Relaxed structures: MoSSe

In MoSSe, one Se atom in 12 (site 2 of 4) was replaced by As, I or Bi. All runs used one cell of 36 atoms, in which the atoms and the lattice relaxed.

As substituting for Se (site 2 of 4) in MoSSe (P3m1), 1 in 12, relaxed in PBE+D3(BJ) (GPAW):
{"group": "P31m", "cell": {"a": 5.559, "c": 24.614}, "sites": [["As", "1a", 0, 0, 0.6965], ["Mo", "1a", 0, 0, 0.3748], ["Mo", "1a", 0, 0, 0.8716], ["Mo", "2b", "1/3", "2/3", 0.3748], ["Mo", "2b", "1/3", "2/3", 0.8711], ["Mo", "3c", 0, 0.6667, 0.1227], ["Mo", "3c", 0, 0.6672, 0.6262], ["S", "1a", 0, 0, 0.0605], ["S", "2b", "1/3", "2/3", 0.0605], ["S", "3c", 0, 0.6666, 0.3121], ["S", "3c", 0, 0.6668, 0.4378], ["S", "3c", 0, 0.6686, 0.8092], ["Se", "1a", 0, 0, 0.1922], ["Se", "1a", 0, 0, 0.5575], ["Se", "2b", "1/3", "2/3", 0.1922], ["Se", "2b", "1/3", "2/3", 0.5567], ["Se", "2b", "1/3", "2/3", 0.6948], ["Se", "3c", 0, 0.666, 0.9409]]}

I substituting for Se (site 2 of 4) in MoSSe (P3m1), 1 in 12, relaxed in PBE+D3(BJ) (GPAW):
{"group": "P31m", "cell": {"a": 5.568, "c": 24.918}, "sites": [["I", "1a", 0, 0, 0.7006], ["Mo", "1a", 0, 0, 0.3725], ["Mo", "1a", 0, 0, 0.876], ["Mo", "2b", "1/3", "2/3", 0.3726], ["Mo", "2b", "1/3", "2/3", 0.8762], ["Mo", "3c", 0, 0.6536, 0.6209], ["Mo", "3c", 0, 0.6664, 0.1239], ["S", "1a", 0, 0, 0.0625], ["S", "2b", "1/3", "2/3", 0.0625], ["S", "3c", 0, 0.6652, 0.8147], ["S", "3c", 0, 0.6664, 0.3106], ["S", "3c", 0, 0.667, 0.4345], ["Se", "1a", 0, 0, 0.1925], ["Se", "1a", 0, 0, 0.5551], ["Se", "2b", "1/3", "2/3", 0.1925], ["Se", "2b", "1/3", "2/3", 0.5515], ["Se", "2b", "1/3", "2/3", 0.6907], ["Se", "3c", 0, 0.6667, 0.9449]]}

Bi substituting for Se (site 2 of 4) in MoSSe (P3m1), 1 in 12, relaxed in PBE+D3(BJ) (GPAW):
{"group": "P31m", "cell": {"a": 5.551, "c": 25.107}, "sites": [["Bi", "1a", 0, 0, 0.2937], ["Mo", "1a", 0, 0, 0.1222], ["Mo", "1a", 0, 0, 0.6282], ["Mo", "2b", "1/3", "2/3", 0.1218], ["Mo", "2b", "1/3", "2/3", 0.6281], ["Mo", "3c", 0, 0.3333, 0.8754], ["Mo", "3c", 0, 0.3347, 0.382], ["S", "1a", 0, 0, 0.9364], ["S", "2b", "1/3", "2/3", 0.9365], ["S", "3c", 0, 0.3331, 0.5664], ["S", "3c", 0, 0.3334, 0.6897], ["S", "3c", 0, 0.3347, 0.1831], ["Se", "1a", 0, 0, 0.4484], ["Se", "1a", 0, 0, 0.8072], ["Se", "2b", "1/3", "2/3", 0.3131], ["Se", "2b", "1/3", "2/3", 0.4498], ["Se", "2b", "1/3", "2/3", 0.8072], ["Se", "3c", 0, 0.3329, 0.0537]]}
